Relaxed structures: YCu3Al2

In YCu3Al2, every Cu atom was replaced by Zn, Rh or Pd. Each began in the structure of YCu3Al2, and the atoms and the lattice relaxed within its symmetry.

YCu3Al2 (P6/mmm), relaxed in LDA (VASP):
{"group": "P6/mmm", "cell": {"a": 5.164, "c": 3.908}, "sites": [["Al", "2c", "1/3", "2/3", 0], ["Cu", "3g", 0, 0.5, 0.5], ["Y", "1a", 0, 0, 0]]}

YCu3Al2 (P6/mmm), relaxed in BEEF-vdW (VASP):
{"group": "P6/mmm", "cell": {"a": 5.306, "c": 4.008}, "sites": [["Al", "2c", "1/3", "2/3", 0], ["Cu", "3g", 0, 0.5, 0.5], ["Y", "1a", 0, 0, 0]]}

YCu3Al2 (P6/mmm), relaxed in r2SCAN+SOC (our DFT code):
{"group": "P6/mmm", "cell": {"a": 5.246, "c": 3.953}, "sites": [["Al", "2c", "1/3", "2/3", 0], ["Cu", "3g", 0, 0.5, 0.5], ["Y", "1a", 0, 0, 0]]}

YCu3Al2 (P6/mmm), relaxed in HSE06 (our DFT code):
{"group": "P6/mmm", "cell": {"a": 5.298, "c": 3.964}, "sites": [["Al", "2c", "1/3", "2/3", 0], ["Cu", "3g", 0, 0.5, 0.5], ["Y", "1a", 0, 0, 0]]}

YCu3Al2 (P6/mmm), relaxed in optB88-vdW (CP2K):
{"group": "P6/mmm", "cell": {"a": 5.328, "c": 3.972}, "sites": [["Al", "2c", "1/3", "2/3", 0], ["Cu", "3g", 0, 0.5, 0.5], ["Y", "1a", 0, 0, 0]]}

YZn3Al2 (P6/mmm), relaxed in PBEsol (our DFT code):
{"group": "P6/mmm", "cell": {"a": 5.319, "c": 4.174}, "sites": [["Al", "2c", "1/3", "2/3", 0], ["Y", "1a", 0, 0, 0], ["Zn", "3g", 0, 0.5, 0.5]]}

YZn3Al2 (P6/mmm), relaxed in LDA (VASP):
{"group": "P6/mmm", "cell": {"a": 5.266, "c": 4.128}, "sites": [["Al", "2c", "1/3", "2/3", 0], ["Y", "1a", 0, 0, 0], ["Zn", "3g", 0, 0.5, 0.5]]}

YZn3Al2 (P6/mmm), relaxed in BEEF-vdW (VASP):
{"group": "P6/mmm", "cell": {"a": 5.422, "c": 4.244}, "sites": [["Al", "2c", "1/3", "2/3", 0], ["Y", "1a", 0, 0, 0], ["Zn", "3g", 0, 0.5, 0.5]]}

YZn3Al2 (P6/mmm), relaxed in r2SCAN+SOC (our DFT code):
{"group": "P6/mmm", "cell": {"a": 5.349, "c": 4.188}, "sites": [["Al", "2c", "1/3", "2/3", 0], ["Y", "1a", 0, 0, 0], ["Zn", "3g", 0, 0.5, 0.5]]}

YZn3Al2 (P6/mmm), relaxed in HSE06 (our DFT code):
{"group": "P6/mmm", "cell": {"a": 5.434, "c": 4.204}, "sites": [["Al", "2c", "1/3", "2/3", 0], ["Y", "1a", 0, 0, 0], ["Zn", "3g", 0, 0.5, 0.5]]}

YZn3Al2 (P6/mmm), relaxed in optB88-vdW (CP2K):
{"group": "P6/mmm", "cell": {"a": 5.443, "c": 4.218}, "sites": [["Al", "2c", "1/3", "2/3", 0], ["Y", "1a", 0, 0, 0], ["Zn", "3g", 0, 0.5, 0.5]]}

YRh3Al2 (P6/mmm), relaxed in PBEsol (our DFT code):
{"group": "P6/mmm", "cell": {"a": 5.527, "c": 3.738}, "sites": [["Al", "2c", "1/3", "2/3", 0], ["Rh", "3g", 0, 0.5, 0.5], ["Y", "1a", 0, 0, 0]]}

YRh3Al2 (P6/mmm), relaxed in LDA (VASP):
{"group": "P6/mmm", "cell": {"a": 5.49, "c": 3.71}, "sites": [["Al", "2c", "1/3", "2/3", 0], ["Rh", "3g", 0, 0.5, 0.5], ["Y", "1a", 0, 0, 0]]}

YRh3Al2 (P6/mmm), relaxed in BEEF-vdW (VASP):
{"group": "P6/mmm", "cell": {"a": 5.632, "c": 3.76}, "sites": [["Al", "2c", "1/3", "2/3", 0], ["Rh", "3g", 0, 0.5, 0.5], ["Y", "1a", 0, 0, 0]]}

YRh3Al2 (P6/mmm), relaxed in r2SCAN+SOC (our DFT code):
{"group": "P6/mmm", "cell": {"a": 5.592, "c": 3.703}, "sites": [["Al", "2c", "1/3", "2/3", 0], ["Rh", "3g", 0, 0.5, 0.5], ["Y", "1a", 0, 0, 0]]}

YRh3Al2 (P6/mmm), relaxed in HSE06 (our DFT code):
{"group": "P6/mmm", "cell": {"a": 5.609, "c": 3.656}, "sites": [["Al", "2c", "1/3", "2/3", 0], ["Rh", "3g", 0, 0.5, 0.5], ["Y", "1a", 0, 0, 0]]}

YRh3Al2 (P6/mmm), relaxed in optB88-vdW (CP2K):
{"group": "P6/mmm", "cell": {"a": 5.621, "c": 3.745}, "sites": [["Al", "2c", "1/3", "2/3", 0], ["Rh", "3g", 0, 0.5, 0.5], ["Y", "1a", 0, 0, 0]]}

YPd3Al2 (P6/mmm), unstable to distortion according to a learned potential, relaxed in PBEsol (our DFT code):
{"group": "P6/mmm", "cell": {"a": 5.488, "c": 3.935}, "sites": [["Al", "2c", "1/3", "2/3", 0], ["Pd", "3g", 0, 0.5, 0.5], ["Y", "1a", 0, 0, 0]]}

YPd3Al2 (P6/mmm), unstable to distortion according to a learned potential, relaxed in LDA (VASP):
{"group": "P6/mmm", "cell": {"a": 5.443, "c": 3.908}, "sites": [["Al", "2c", "1/3", "2/3", 0], ["Pd", "3g", 0, 0.5, 0.5], ["Y", "1a", 0, 0, 0]]}

YPd3Al2 (P6/mmm), unstable to distortion according to a learned potential, relaxed in BEEF-vdW (VASP):
{"group": "P6/mmm", "cell": {"a": 5.592, "c": 3.988}, "sites": [["Al", "2c", "1/3", "2/3", 0], ["Pd", "3g", 0, 0.5, 0.5], ["Y", "1a", 0, 0, 0]]}

YPd3Al2 (P6/mmm), unstable to distortion according to a learned potential, relaxed in r2SCAN+SOC (our DFT code):
{"group": "P6/mmm", "cell": {"a": 5.529, "c": 3.941}, "sites": [["Al", "2c", "1/3", "2/3", 0], ["Pd", "3g", 0, 0.5, 0.5], ["Y", "1a", 0, 0, 0]]}

YPd3Al2 (P6/mmm), unstable to distortion according to a learned potential, relaxed in HSE06 (our DFT code):
{"group": "P6/mmm", "cell": {"a": 5.6, "c": 3.862}, "sites": [["Al", "2c", "1/3", "2/3", 0], ["Pd", "3g", 0, 0.5, 0.5], ["Y", "1a", 0, 0, 0]]}

YPd3Al2 (P6/mmm), unstable to distortion according to a learned potential, relaxed in optB88-vdW (CP2K):
{"group": "P6/mmm", "cell": {"a": 5.582, "c": 3.946}, "sites": [["Al", "2c", "1/3", "2/3", 0], ["Pd", "3g", 0, 0.5, 0.5], ["Y", "1a", 0, 0, 0]]}

YRh3Al2 (P6/mmm), held on the lattice of YCu3Al2, relaxed in r2SCAN (our DFT code):
{"group": "P6/mmm", "cell": {"a": 5.248, "c": 3.951}, "sites": [["Al", "2c", "1/3", "2/3", 0], ["Rh", "3g", 0, 0.5, 0.5], ["Y", "1a", 0, 0, 0]]}

YRh3Al2 (P6/mmm), held on the lattice of YCu3Al2, relaxed in PBEsol (our DFT code):
{"group": "P6/mmm", "cell": {"a": 5.214, "c": 3.943}, "sites": [["Al", "2c", "1/3", "2/3", 0], ["Rh", "3g", 0, 0.5, 0.5], ["Y", "1a", 0, 0, 0]]}

YRh3Al2 (P6/mmm), held on the lattice of YCu3Al2, relaxed in LDA (VASP):
{"group": "P6/mmm", "cell": {"a": 5.163, "c": 3.908}, "sites": [["Al", "2c", "1/3", "2/3", 0], ["Rh", "3g", 0, 0.5, 0.5], ["Y", "1a", 0, 0, 0]]}

YRh3Al2 (P6/mmm), held on the lattice of YCu3Al2, relaxed in BEEF-vdW (VASP):
{"group": "P6/mmm", "cell": {"a": 5.306, "c": 4.008}, "sites": [["Al", "2c", "1/3", "2/3", 0], ["Rh", "3g", 0, 0.5, 0.5], ["Y", "1a", 0, 0, 0]]}

YRh3Al2 (P6/mmm), held on the lattice of YCu3Al2, relaxed in r2SCAN+SOC (our DFT code):
{"group": "P6/mmm", "cell": {"a": 5.246, "c": 3.953}, "sites": [["Al", "2c", "1/3", "2/3", 0], ["Rh", "3g", 0, 0.5, 0.5], ["Y", "1a", 0, 0, 0]]}

YRh3Al2 (P6/mmm), held on the lattice of YCu3Al2, relaxed in HSE06 (our DFT code):
{"group": "P6/mmm", "cell": {"a": 5.298, "c": 3.964}, "sites": [["Al", "2c", "1/3", "2/3", 0], ["Rh", "3g", 0, 0.5, 0.5], ["Y", "1a", 0, 0, 0]]}

YRh3Al2 (P6/mmm), held on the lattice of YCu3Al2, relaxed in optB88-vdW (CP2K):
{"group": "P6/mmm", "cell": {"a": 5.327, "c": 3.972}, "sites": [["Al", "2c", "1/3", "2/3", 0], ["Rh", "3g", 0, 0.5, 0.5], ["Y", "1a", 0, 0, 0]]}
